Crystal record: Ba2ZnGe (R3m)

Ba2ZnGe was derived from Ba2PdGe (R3m) by replacing Pd by Zn.

We optimised the atoms and lattice with plane-wave r2SCAN, keeping the symmetry. For comparison we relaxed it with PBEsol, the machine-learned potential PET-OMat-S and r2SCAN+rVV10.

Computing times, on virtual CPUs of a shared AMD EPYC server
Method | k-points | One run
r2SCAN | 10×10×10 | 95 s on 1 CPU
PBEsol | 10×10×10 | 72 s on 1 CPU
r2SCAN+rVV10 | 10×10×10 | 72 s on 1 CPU
HSE06 | 10×10×10 | 75 s on 16 CPUs
HSE12 | 10×10×10 | 90 s on 16 CPUs
PET-OMat-S | n/a | under 1 s on 1 CPU
One run is the wall time to compute the 4-atom cell from scratch, at fixed geometry with those k-points, plus any analysis of its bands, orbitals and charges, which differs between methods.

Property | r2SCAN | PBEsol | PET-OMat-S | r2SCAN+rVV10
Formation energy (eV/atom) | −0.458 | −0.400 | −0.366 | −0.457
Volume per atom (Å³) | 38.24 | 36.27 | 39.02 | 37.44
Bulk modulus (GPa) | n/a | 21 | n/a | n/a
Shear modulus (GPa) | n/a | 11 | n/a | n/a
Highest TO phonon at Γ (cm⁻¹) | n/a | 214 | 187 | n/a

It has no band gap in r2SCAN. It has none in HSE06 or HSE12 either.

At 0 K, PBEsol finds no imaginary vibration at the zone centre, though PET-OMat-S finds almost no stiffness against one strain.

The crystal is trigonal (R3m). Its primitive cell in extended XYZ format, in Å:
4
Lattice="2.2095 3.8269 0 -2.2095 3.8269 0 0 -2.5513 9.0457" pbc="T T T"
Ge 0 0 6.867
Zn 0 2.551 6.868
Ba 0 0 0.174
Ba 0 5.103 4.522